Crystal record: NaLiSO (P3m1)

This crystal was derived from KLiSO (P3m1; itself made from LiO by substitution) by replacing K by Na.

How was it computed?
Quantum ESPRESSO relaxed the cell in PBE, with GBRV 1.5 ultrasoft PBE pseudopotentials, cutoffs of 45 Ry for the orbitals and 360 Ry for the density, and Gaussian smearing of 0.02 eV. That geometry also served for the hybrid HSE06 (VASP). A copy was also relaxed with the machine-learned potential SevenNet-0.

Computing times, on virtual CPUs of a shared server
Method | k-points | One run
PBE (Quantum ESPRESSO) | 7×7×3 | 2.5 min on 1 CPU
LAK (VASP) | 7×7×3 | not given
HSE06 (VASP) | 4×4×2 | not given
SevenNet-0 | n/a | under 1 s on 1 CPU
One run is the wall time to compute the 8-atom cell from scratch, at fixed geometry with those k-points, plus any analysis of its bands, orbitals and charges, which differs between methods.

A machine-learned potential finds that this structure, once disturbed, distorts and gains at least 78 meV per atom. The formation energy's elemental references include the S8 molecule.

Where are the atoms?
data_NaLiSO
_symmetry_space_group_name_H-M 'P3m1'
_symmetry_Int_Tables_number 156
_cell_length_a 4.05
_cell_length_b 4.05
_cell_length_c 9.637
_cell_angle_alpha 90
_cell_angle_beta 90
_cell_angle_gamma 120
loop_
_atom_site_label
_atom_site_fract_x
_atom_site_fract_y
_atom_site_fract_z
Li1 0 0 0.2212
Li2 0.3333 0.6667 0.0233
O1 0.6667 0.3333 0.3134
O2 0.3333 0.6667 0.8375
S1 0.3333 0.6667 0.658
S2 0.6667 0.3333 0.1347
Na1 0 0 0.5122
Na2 0.6667 0.3333 0.7996

What is known of its stability?
At 0 K, SevenNet-0 finds it unstable, with imaginary vibration at the zone centre (down to 72i cm⁻¹).

What does the calculation predict?
Property | PBE | HSE06 | SevenNet-0
Band gap (eV) | 0.30 | 1.51 | n/a
Formation energy (eV/atom) | −1.018 | n/a | −1.027
Volume per atom (Å³) | 17.11 | n/a | 16.45
Harmonic-mean electron mass (m_e) | 0.560 | n/a | n/a

In PBE the gap is direct; the valence edge is mainly S p and O p. Local-orbital PBE+D3 in the program CP2K has no result, as it failed a test of convergence.